RbKCsP (P63mc)

RbKCsP was built from RbKNaSb (P63mc) by replacing Sb by P, then replacing Na by Cs.

Method
Structure relaxed by HSE06 in the program VASP. Also run on that structure: PBEsol+SOC (GPAW). Relaxed separately: r2SCAN (VASP) and the machine-learned potential PET-OMat-S.

Computing times, on virtual CPUs of a shared Intel Xeon server
Method | k-points | One run
HSE06 (VASP) | 4×4×2 | not given
r2SCAN (VASP) | 8×8×3 | not given
PBEsol+SOC (GPAW) | 8×8×3 | 4.2 min on 2 CPUs
r2SCAN (Quantum ESPRESSO) | 8×8×3 | not given
sX-LDA (VASP) | 4×4×2 | not given
PET-OMat-S | n/a | under 1 s on 1 CPU
One run is the wall time to compute the 8-atom cell from scratch, at fixed geometry with those k-points, plus any analysis of its bands, orbitals and charges, which differs between methods. Semilocal runs correct the energies, forces and stresses of HSE06 (VASP) for a coarse k-mesh, and a single run's time leaves them out.

The cell's proportions changed by 23% as it relaxed. A machine-learned potential finds that this structure, once disturbed, distorts and gains at least 26 meV per atom. The formation energy's elemental references include orthorhombic P. The HSE06 k-mesh is coarse, which can put its gap about 0.05 eV off. The density of states is a broadened average over interpolated bands, and can be 20% or more from the value at the Fermi level itself.

Structure
The crystal is hexagonal (P63mc). Its primitive cell in POSCAR format:
RbKCsP
1.0
6.1518 0 0
-3.0759 5.3276 0
0 0 10.1782
Cs K Rb P
2 2 2 2
Direct
0 0 0.1803
0 0 0.6803
0.3333 0.6667 0.3385
0.6667 0.3333 0.8385
0.3333 0.6667 0.9903
0.6667 0.3333 0.4903
0.3333 0.6667 0.6546
0.6667 0.3333 0.1546

Properties
Property | Method and value
Band gap (eV) | HSE06 gives 0.47, r2SCAN gives 0.45, PBEsol+SOC gives 0.00
Formation energy (eV/atom) | HSE06 gives −0.144, r2SCAN gives −0.263, PET-OMat-S gives −0.147
Volume per atom (Å³) | HSE06 gives 41.70, r2SCAN gives 40.69, PET-OMat-S gives 43.16
Density of states at E_F (states/eV per atom) | PBEsol+SOC gives 0.51
Highest phonon at Γ (cm⁻¹) | PET-OMat-S gives 161

Local-orbital LDA in the program SIESTA disagrees on the volume per atom, giving 36.33 Å³.

Stability
At 0 K, PBEsol in the program VASP finds no imaginary vibration at the zone centre, though PET-OMat-S finds almost no stiffness against one strain.